Relaxed structures: CsFeGaF6

One point defect at a time was put into CsFeGaF6: F vacancy; Ga interstitial; O interstitial. The perfect cell has 27 atoms. Its lattice was held, and the atoms relaxed.

CsFeGaF6 (P312), spin-polarized, relaxed in r2SCAN:
{"group": "P312", "cell": {"a": 5.386, "c": 6.449}, "sites": [["Cs", "1a", 0, 0, 0], ["F", "6l", 0.3958, 0.0241, 0.6655], ["Fe", "1d", "1/3", "2/3", 0.5], ["Ga", "1f", "2/3", "1/3", 0.5]]}

A neutral F vacancy in CsFeGaF6 (P312), 27-atom cell, spin-polarized, relaxed in r2SCAN:
26
Lattice="2.693 -4.6645 -6.4493 -5.386 0 -6.4493 2.693 4.6645 -6.4493" pbc="T T T"
F -0.917 -1.803 -14.979
F -1.143 1.856 -15.018
Cs 0.009 -0.018 -12.832
F -1.652 -2.734 -10.797
F -1.89 2.846 -10.815
F -2.069 0.153 -10.713
F 1.13 1.58 -10.7
F 0.988 -2.076 -10.598
F 3.321 0.021 -10.629
Fe 0.051 3.31 -9.991
Fe -2.662 -1.52 -9.662
Ga 2.692 1.58 -9.659
Ga -2.654 1.632 -9.636
Ga -0.059 -3.364 -9.511
Fe 2.653 -1.566 -9.525
F 1.713 2.964 -8.767
F -1.023 2.021 -8.698
F -1.064 -1.994 -8.498
F -3.121 0.143 -8.537
F 2.159 0.193 -8.488
F 1.648 -2.614 -8.254
Cs 0.028 0.056 -6.514
Cs -5.246 0.053 -6.449
F -2.389 -0.647 -5.244
F 0.972 -1.863 -4.302
F 1.059 1.692 -4.12

A neutral F vacancy in CsFeGaF6 (P312), 27-atom cell, spin-polarized, relaxed in PBEsol:
26
Lattice="2.6973 -4.6719 -6.3728 -5.3947 0 -6.3728 2.6973 4.6719 -6.3728" pbc="T T T"
F -0.926 -1.804 -14.798
F -1.153 1.863 -14.82
Cs 0.003 -0.06 -12.66
F -1.668 -2.734 -10.681
F -1.864 2.84 -10.719
F -2.086 0.136 -10.609
F 1.131 1.599 -10.612
F 1.001 -2.075 -10.488
F 3.316 0.013 -10.532
Fe 0.055 3.313 -9.848
Ga 2.69 1.579 -9.552
Fe -2.671 -1.532 -9.542
Ga -2.657 1.634 -9.535
Ga -0.06 -3.386 -9.385
Fe 2.658 -1.576 -9.425
F -1.026 2.034 -8.574
F 1.703 2.968 -8.643
F -1.093 -1.99 -8.37
F -3.13 0.141 -8.426
F 2.154 0.179 -8.384
F 1.678 -2.625 -8.144
Cs 0.028 0.032 -6.445
Cs -5.245 0.06 -6.365
F -2.363 -0.561 -5.123
F 0.982 -1.864 -4.265
F 1.065 1.717 -4.112

A neutral Ga interstitial in CsFeGaF6 (P312), 27-atom cell, spin-polarized, relaxed in r2SCAN:
{"group": "R32", "cell": {"a": 9.329, "c": 19.348}, "sites": [["Cs", "9e", 0, 0.6282, 0.5], ["F", "18f", 0.0681, 0.2117, 0.9432], ["F", "18f", 0.0774, 0.2211, 0.2765], ["F", "18f", 0.0896, 0.2223, 0.6153], ["Fe", "3a", 0, 0, 0], ["Fe", "6c", 0, 0, 0.3312], ["Ga", "3b", 0, 0, 0.5], ["Ga", "9d", 0, 0.3328, 0]]}

A neutral Ga interstitial in CsFeGaF6 (P312), 27-atom cell, spin-polarized, relaxed in PBEsol:
{"group": "R32", "cell": {"a": 9.344, "c": 19.119}, "sites": [["Cs", "9e", 0, 0.6304, 0.5], ["F", "18f", 0.0742, 0.2083, 0.2825], ["F", "18f", 0.0776, 0.2282, 0.6019], ["F", "18f", 0.0842, 0.2207, 0.9464], ["Fe", "3a", 0, 0, 0], ["Fe", "6c", 0, 0, 0.3476], ["Ga", "3b", 0, 0, 0.5], ["Ga", "9d", 0, 0.3344, 0]]}

A neutral O interstitial in CsFeGaF6 (P312), 27-atom cell, spin-polarized, relaxed in r2SCAN:
28
Lattice="2.693 -4.6645 -6.4493 -5.386 0 -6.4493 2.693 4.6645 -6.4493" pbc="T T T"
F -0.79 -1.925 -15.265
F 2.185 -0.001 -15.114
F -1.271 1.862 -14.98
Cs 0.047 0.046 -12.999
F 0.382 -2.079 -11.259
F -1.613 2.652 -10.958
F 1.156 1.79 -10.861
F -1.924 -0.13 -10.737
F -1.852 -3.239 -10.508
F 3.268 -0.095 -10.339
Ga -2.67 1.42 -9.907
Ga 0.018 -3.138 -9.828
Fe -0.052 3.07 -9.781
Fe -2.699 -1.667 -9.703
Ga 2.628 1.562 -9.684
O 1.611 -2.836 -8.968
Fe 2.677 -1.437 -8.809
F -1.093 1.685 -8.791
F 1.678 2.955 -8.773
F -1.02 -1.921 -8.655
F -3.319 0.001 -8.748
F 1.702 0.33 -8.585
F 2.833 -1.371 -6.958
Cs 2.499 -4.52 -6.497
Cs -0.162 -0.044 -6.409
F 1.33 1.545 -4.597
F -2.297 -0.068 -4.476
F 1.007 -2.025 -4.37

A neutral O interstitial in CsFeGaF6 (P312), 27-atom cell, spin-polarized, relaxed in PBEsol:
28
Lattice="2.6973 -4.6719 -6.3728 -5.3947 0 -6.3728 2.6973 4.6719 -6.3728" pbc="T T T"
F -0.801 -1.924 -15.085
F 2.189 -0.009 -14.928
F -1.271 1.879 -14.771
Cs 0.031 0.025 -12.844
F 0.407 -2.084 -11.153
F -1.6 2.644 -10.855
F 1.16 1.808 -10.757
F -1.914 -0.151 -10.601
F -1.856 -3.225 -10.409
F 3.275 -0.089 -10.23
Ga -2.67 1.418 -9.792
Ga 0.013 -3.141 -9.725
Fe -0.051 3.075 -9.672
Fe -2.705 -1.667 -9.567
Ga 2.632 1.566 -9.563
O 1.608 -2.836 -8.851
Fe 2.676 -1.44 -8.704
F -1.098 1.706 -8.663
F -3.321 0.001 -8.614
F 1.666 2.956 -8.645
F -1.033 -1.936 -8.524
F 1.694 0.327 -8.472
F 2.842 -1.377 -6.861
Cs 2.504 -4.511 -6.433
Cs -0.161 -0.043 -6.331
F 1.347 1.524 -4.579
F -2.312 -0.071 -4.451
F 1.019 -2.017 -4.32
